Relaxed structures: Ge4SSeTe2

Biaxial strain was applied to a sheet of Ge4SSeTe2 in its plane. Positive strain is tensile. Only the atoms relaxed in the strained cells.

A sheet of Ge4SSeTe2, relaxed in rev-vdW-DF2 (Quantum ESPRESSO):
16
Lattice="4.0465 0 0 0 8.5638 0 0 0 21.8545" pbc="T T F"
Se 1.012 0.494 6.626
Ge 3.035 2.874 6.693
Te 1.012 4.835 6.664
Ge 3.035 7.364 6.847
S 3.035 2.581 9.066
Ge 1.012 1.01 9.153
Ge 1.012 5.044 9.424
Te 3.035 6.995 9.588
Te 1.012 2.211 12.267
Ge 3.035 4.162 12.43
Ge 3.035 8.196 12.701
S 1.012 6.624 12.788
Ge 1.012 1.842 15.007
Se 3.035 0.148 15.228
Te 3.035 4.37 15.19
Ge 1.012 6.331 15.162

A sheet of Ge4SSeTe2, +0.8% biaxial strain in its plane, relaxed in rev-vdW-DF2 (Quantum ESPRESSO):
16
Lattice="4.0786 0 0 0 8.6303 0 0 0 21.8545" pbc="T T F"
Se 1.02 0.483 6.636
Ge 3.059 2.902 6.697
Te 1.02 4.855 6.676
Ge 3.059 7.423 6.834
S 3.059 2.581 9.066
Ge 1.02 1.018 9.155
Ge 1.02 5.091 9.43
Te 3.059 7.034 9.573
Te 1.02 2.243 12.282
Ge 3.059 4.186 12.424
Ge 3.059 8.259 12.699
S 1.02 6.696 12.788
Ge 1.02 1.853 15.02
Se 3.059 0.164 15.218
Te 3.059 4.422 15.178
Ge 1.02 6.375 15.157

A sheet of Ge4SSeTe2, +1.6% biaxial strain in its plane, relaxed in rev-vdW-DF2 (Quantum ESPRESSO):
16
Lattice="4.111 0 0 0 8.6988 0 0 0 21.8545" pbc="T T F"
Se 1.028 0.461 6.647
Ge 3.083 2.913 6.704
Te 1.028 4.861 6.685
Ge 3.083 7.476 6.822
S 3.083 2.568 9.068
Ge 1.028 1.012 9.157
Ge 1.028 5.13 9.431
Te 3.083 7.064 9.557
Te 1.028 2.286 12.297
Ge 3.083 4.221 12.424
Ge 3.083 8.339 12.697
S 1.028 6.783 12.787
Ge 1.028 1.875 15.032
Se 3.083 0.19 15.207
Te 3.083 4.49 15.17
Ge 1.028 6.437 15.151

A sheet of Ge4SSeTe2, +3.2% biaxial strain in its plane, relaxed in rev-vdW-DF2 (Quantum ESPRESSO):
16
Lattice="4.1757 0 0 0 8.8357 0 0 0 21.8545" pbc="T T F"
Se 1.044 0.394 6.704
Ge 3.132 2.911 6.77
Te 1.044 4.844 6.777
Ge 3.132 7.555 6.822
S 3.132 2.505 9.115
Ge 1.044 0.966 9.204
Ge 1.044 5.205 9.507
Te 3.132 7.117 9.548
Te 1.044 2.381 12.306
Ge 3.132 4.293 12.348
S 1.044 6.993 12.74
Ge 3.132 8.531 12.651
Ge 1.044 1.943 15.032
Te 3.132 4.653 15.078
Ge 1.044 6.586 15.085
Se 3.132 0.268 15.15
